Relaxed structures: SnO

In SnO, every O atom was replaced by S or Se. Each began in the structure of SnO, and the atoms and the lattice relaxed within its symmetry.

SnS (P4/nmm), unstable to distortion according to a learned potential, relaxed in r2SCAN+rVV10 (VASP):
{"group": "P4/nmm", "origin": 2, "cell": {"a": 4.826, "c": 4.349}, "sites": [["S", "2b", 0.25, 0.75, 0.5], ["Sn", "2c", 0.25, 0.25, 0.2169]]}

SnSe (P4/nmm), unstable to distortion according to a learned potential, relaxed in r2SCAN+rVV10 (VASP):
{"group": "P4/nmm", "origin": 2, "cell": {"a": 5.091, "c": 4.302}, "sites": [["Se", "2b", 0.25, 0.75, 0.5], ["Sn", "2c", 0.25, 0.25, 0.2011]]}
